Relaxed structures: In2GaPAs2

In In2GaPAs2, every Ga atom was replaced by B or Al. Each began in the structure of In2GaPAs2, and the atoms and the lattice relaxed within its symmetry.

In2AlPAs2 (I-4m2), held on the lattice of In2GaPAs2, relaxed in PBE (VASP):
{"group": "I-4m2", "cell": {"a": 4.216, "c": 17.937}, "sites": [["Al", "2d", 0, 0.5, 0.75], ["As", "4e", 0, 0, 0.326], ["In", "4f", 0, 0.5, 0.0836], ["P", "2a", 0, 0, 0]]}
